Relaxed structures: GdVO4

In GdVO4, one O atom in 24 was replaced by C, Si or Ge. All runs used one cell of 36 atoms, in which the atoms and the lattice relaxed.

C substituting for O in GdVO4 (I41/amd), 1 in 24, spin-polarized, relaxed in PBEsol:
36
Lattice="0 7.2252 0.0184 7.1906 0 0 -3.5953 3.5884 -9.4794" pbc="T T T"
V 0 7.375 -9.366
O -1.319 3.556 -9
O 1.319 3.556 -9
O -1.334 7.311 -8.304
O 1.334 7.311 -8.304
V 0 3.616 -7.91
Gd 3.595 7.218 -7.882
O 3.595 4.919 -7.416
O 3.595 9.509 -7.413
O 0 4.936 -6.817
O 0 9.533 -6.788
V 3.595 3.596 -6.338
Gd 0 7.225 -6.277
O 2.279 7.222 -5.819
O 4.911 7.222 -5.819
O 2.28 3.586 -5.241
O 4.91 3.586 -5.241
Gd 0 3.6 -4.747
V 3.595 7.213 -4.737
O 0 5.888 -4.24
O 0 8.53 -4.238
O 3.595 5.861 -3.694
O 3.595 8.514 -3.622
Gd 3.595 3.577 -3.2
V 0 7.208 -3.15
O 1.318 3.579 -2.672
O 5.873 3.579 -2.672
O 1.312 7.21 -2.06
O 5.878 7.21 -2.06
V 0 3.598 -1.578
Gd 3.595 7.104 -1.623
O 3.595 4.891 -1.203
C 3.595 2.197 -0.868
O 0 2.294 -0.472
O 0 4.927 -0.503
Gd 0 7.225 0.004

C substituting for O in GdVO4 (I41/amd), 1 in 24, spin-polarized, relaxed in r2SCAN:
36
Lattice="0 7.2575 0.0189 7.216 0 0 -3.608 3.6039 -9.5531" pbc="T T T"
V 0 7.414 -9.437
O -1.319 3.563 -9.058
O 1.319 3.563 -9.058
O -1.333 7.353 -8.376
O 1.333 7.353 -8.376
V 0 3.625 -7.969
Gd 3.608 7.247 -7.943
O 3.608 4.932 -7.467
O 3.608 9.554 -7.457
O 0 4.953 -6.884
O 0 9.579 -6.84
V 3.608 3.611 -6.387
Gd 0 7.257 -6.325
O 2.293 7.245 -5.858
O 4.923 7.245 -5.858
O 2.293 3.604 -5.289
O 4.923 3.604 -5.289
Gd 0 3.617 -4.784
V 3.608 7.24 -4.775
O 0 5.92 -4.266
O 0 8.563 -4.26
O 3.608 5.893 -3.723
O 3.608 8.546 -3.671
Gd 3.608 3.595 -3.225
V 0 7.239 -3.174
O 1.317 3.598 -2.685
O 5.899 3.598 -2.685
O 1.312 7.239 -2.084
O 5.904 7.239 -2.084
V 0 3.614 -1.591
Gd 3.608 7.141 -1.637
O 3.608 4.919 -1.192
C 3.608 2.223 -0.887
O 0 2.308 -0.486
O 0 4.942 -0.513
Gd 0 7.254 0.006

C substituting for O in GdVO4 (I41/amd), 1 in 24, spin-polarized, relaxed in HSE06:
36
Lattice="0 7.2688 0.0166 7.2223 0 0 -3.6111 3.6125 -9.5311" pbc="T T T"
V 0 7.428 -9.417
O -1.311 3.572 -9.029
O 1.311 3.572 -9.029
O -1.325 7.361 -8.364
O 1.325 7.361 -8.364
V 0 3.63 -7.949
Gd 3.611 7.263 -7.927
O 3.611 4.934 -7.445
O 3.611 9.583 -7.436
O 0 4.949 -6.873
O 0 9.604 -6.83
V 3.611 3.621 -6.373
Gd 0 7.268 -6.311
O 2.304 7.261 -5.841
O 4.918 7.261 -5.841
O 2.306 3.615 -5.282
O 4.917 3.615 -5.282
Gd 0 3.622 -4.774
V 3.611 7.255 -4.766
O 0 5.94 -4.252
O 0 8.564 -4.246
O 3.611 5.918 -3.719
O 3.611 8.553 -3.672
Gd 3.611 3.608 -3.223
V 0 7.25 -3.169
O 1.309 3.605 -2.675
O 5.913 3.605 -2.675
O 1.304 7.248 -2.086
O 5.919 7.248 -2.086
V 0 3.619 -1.588
Gd 3.611 7.153 -1.633
O 3.611 4.922 -1.182
C 3.611 2.237 -0.885
O 0 2.321 -0.493
O 0 4.938 -0.519
Gd 0 7.266 0.004

Si substituting for O in GdVO4 (I41/amd), 1 in 24, spin-polarized, relaxed in PBEsol:
36
Lattice="0 7.2384 0.1346 7.1282 0 0 -3.5641 3.4401 -9.657" pbc="T T T"
V 0 7.325 -9.402
O -1.2 3.974 -9.301
O 1.2 3.974 -9.301
O -1.327 7.318 -8.318
O 1.327 7.318 -8.318
Gd 3.564 7.144 -7.984
V 0 3.662 -7.837
O 3.564 4.836 -7.475
O 3.564 9.466 -7.535
O 0 9.485 -6.769
O 0 4.911 -6.685
V 3.564 3.469 -6.455
Gd 0 7.219 -6.288
O 2.253 7.123 -5.91
O 4.876 7.123 -5.91
O 2.258 3.397 -5.334
O 4.87 3.397 -5.334
V 3.564 7.05 -4.848
Gd 0 3.53 -4.725
O 0 8.47 -4.197
O 0 5.831 -4.148
O 3.564 5.629 -3.859
O 3.564 8.299 -3.659
Gd 3.564 3.315 -3.285
V 0 7.16 -3.087
O 1.31 3.519 -2.67
O 5.818 3.519 -2.67
O 1.312 7.185 -1.976
O 5.816 7.185 -1.976
Gd 3.564 6.722 -1.891
V 0 3.629 -1.56
O 3.564 4.614 -1.336
O 0 4.988 -0.504
Si 3.564 1.607 -0.36
O 0 2.354 -0.412
Gd 0 0.086 -0.017

Si substituting for O in GdVO4 (I41/amd), 1 in 24, spin-polarized, relaxed in r2SCAN:
36
Lattice="0 7.2773 0.1454 7.1455 0 0 -3.5727 3.4458 -9.7414" pbc="T T T"
V 0 7.337 -9.49
O -1.201 3.983 -9.383
O 1.201 3.983 -9.383
O -1.331 7.348 -8.358
O 1.331 7.348 -8.358
Gd 3.573 7.17 -8.041
V 0 3.688 -7.898
O 3.573 9.521 -7.581
O 3.573 4.845 -7.515
O 0 9.551 -6.825
O 0 4.938 -6.749
V 3.573 3.476 -6.508
Gd 0 7.263 -6.372
O 2.262 7.15 -5.924
O 4.884 7.15 -5.924
O 2.267 3.406 -5.391
O 4.879 3.406 -5.391
V 3.573 7.077 -4.872
Gd 0 3.551 -4.765
O 0 5.863 -4.171
O 0 8.512 -4.218
O 3.573 5.656 -3.885
O 3.573 8.333 -3.696
Gd 3.573 3.321 -3.297
V 0 7.196 -3.12
O 1.306 3.535 -2.686
O 5.839 3.535 -2.686
O 1.308 7.215 -2.007
O 5.838 7.215 -2.007
Gd 3.573 6.753 -1.894
V 0 3.642 -1.572
O 3.573 4.63 -1.341
O 0 5.002 -0.523
Si 3.573 1.608 -0.359
O 0 2.365 -0.432
Gd 0 0.084 -0.032

Si substituting for O in GdVO4 (I41/amd), 1 in 24, spin-polarized, relaxed in HSE06:
36
Lattice="0 7.286 0.1572 7.152 0 0 -3.576 3.434 -9.7321" pbc="T T T"
V 0 7.347 -9.469
O -1.201 3.99 -9.359
O 1.201 3.99 -9.359
O -1.33 7.322 -8.335
O 1.33 7.322 -8.335
Gd 3.576 7.176 -8.025
V 0 3.693 -7.884
O 3.576 9.542 -7.562
O 3.576 4.837 -7.48
O 0 9.563 -6.82
O 0 4.929 -6.734
V 3.576 3.473 -6.497
Gd 0 7.26 -6.371
O 2.273 7.158 -5.902
O 4.879 7.158 -5.902
O 2.278 3.402 -5.389
O 4.874 3.402 -5.389
V 3.576 7.081 -4.864
Gd 0 3.541 -4.757
O 0 8.502 -4.194
O 0 5.867 -4.142
O 3.576 5.67 -3.884
O 3.576 8.325 -3.695
Gd 3.576 3.315 -3.289
V 0 7.192 -3.107
O 1.299 3.529 -2.673
O 5.853 3.529 -2.673
O 1.301 7.209 -2.002
O 5.851 7.209 -2.002
Gd 3.576 6.752 -1.894
V 0 3.639 -1.569
O 3.576 4.622 -1.339
O 0 4.988 -0.529
Si 3.576 1.607 -0.368
O 0 2.371 -0.439
Gd 0 0.092 -0.039

Ge substituting for O in GdVO4 (I41/amd), 1 in 24, spin-polarized, relaxed in PBEsol:
36
Lattice="0 7.2574 0.1257 7.1241 0 0 -3.562 3.4612 -9.6615" pbc="T T T"
V 0 7.423 -9.387
O -1.228 3.904 -9.263
O 1.228 3.904 -9.263
O -1.333 7.376 -8.297
O 1.333 7.376 -8.297
Gd 3.562 7.163 -7.985
V 0 3.672 -7.871
O 3.562 4.855 -7.483
O 3.562 9.494 -7.537
O 0 9.531 -6.775
O 0 4.933 -6.721
V 3.562 3.488 -6.47
Gd 0 7.248 -6.297
O 2.253 7.15 -5.899
O 4.871 7.15 -5.899
O 2.258 3.422 -5.344
O 4.866 3.422 -5.344
Gd 0 3.548 -4.751
V 3.562 7.085 -4.837
O 0 5.852 -4.166
O 0 8.498 -4.205
O 3.562 5.659 -3.857
O 3.562 8.334 -3.653
Gd 3.562 3.357 -3.321
V 0 7.181 -3.104
O 1.312 3.523 -2.681
O 5.812 3.523 -2.681
O 1.313 7.2 -1.996
O 5.811 7.2 -1.996
Gd 3.562 6.736 -1.866
V 0 3.622 -1.57
O 3.562 4.631 -1.345
Ge 3.562 1.718 -0.464
O 0 4.981 -0.515
O 0 2.344 -0.425
Gd 0 0.062 -0.018

Ge substituting for O in GdVO4 (I41/amd), 1 in 24, spin-polarized, relaxed in r2SCAN:
36
Lattice="0 7.2905 0.1408 7.1449 0 0 -3.5725 3.4584 -9.7478" pbc="T T T"
V 0 7.433 -9.462
O -1.23 3.91 -9.37
O 1.23 3.91 -9.37
O -1.337 7.399 -8.344
O 1.337 7.399 -8.344
Gd 3.572 7.18 -8.039
V 0 3.688 -7.928
O 3.572 9.534 -7.58
O 3.572 4.857 -7.525
O 0 4.958 -6.786
O 0 9.577 -6.822
V 3.572 3.488 -6.522
Gd 0 7.28 -6.36
O 2.265 7.165 -5.917
O 4.88 7.165 -5.917
O 2.27 3.426 -5.397
O 4.875 3.426 -5.397
V 3.572 7.1 -4.861
Gd 0 3.563 -4.795
O 0 5.876 -4.19
O 0 8.53 -4.221
O 3.572 5.678 -3.874
O 3.572 8.358 -3.69
Gd 3.572 3.358 -3.338
V 0 7.206 -3.132
O 1.31 3.535 -2.693
O 5.835 3.535 -2.693
O 1.311 7.219 -2.026
O 5.834 7.219 -2.026
Gd 3.572 6.763 -1.865
V 0 3.635 -1.581
O 3.572 4.639 -1.333
Ge 3.572 1.706 -0.455
O 0 4.992 -0.529
O 0 2.357 -0.44
Gd 0 0.06 -0.031

Ge substituting for O in GdVO4 (I41/amd), 1 in 24, spin-polarized, relaxed in HSE06:
36
Lattice="0 7.2994 0.1472 7.1521 0 0 -3.5761 3.454 -9.7408" pbc="T T T"
O -1.232 3.921 -9.352
O 1.232 3.921 -9.352
V 0 7.452 -9.445
O -1.336 7.378 -8.33
O 1.336 7.378 -8.33
Gd 3.576 7.193 -8.028
V 0 3.691 -7.916
O 3.576 9.563 -7.566
O 3.576 4.857 -7.494
O 0 4.948 -6.773
O 0 9.589 -6.82
V 3.576 3.493 -6.514
Gd 0 7.276 -6.361
O 2.276 7.179 -5.899
O 4.876 7.179 -5.899
O 2.282 3.429 -5.398
O 4.871 3.429 -5.398
V 3.576 7.11 -4.856
Gd 0 3.554 -4.79
O 0 5.883 -4.17
O 0 8.521 -4.205
O 3.576 5.697 -3.876
O 3.576 8.357 -3.693
Gd 3.576 3.362 -3.336
V 0 7.204 -3.126
O 1.303 3.532 -2.683
O 5.849 3.532 -2.683
O 1.304 7.215 -2.027
O 5.848 7.215 -2.027
Gd 3.576 6.766 -1.87
V 0 3.633 -1.581
O 3.576 4.635 -1.332
Ge 3.576 1.702 -0.452
O 0 2.364 -0.452
O 0 4.981 -0.538
Gd 0 0.069 -0.038
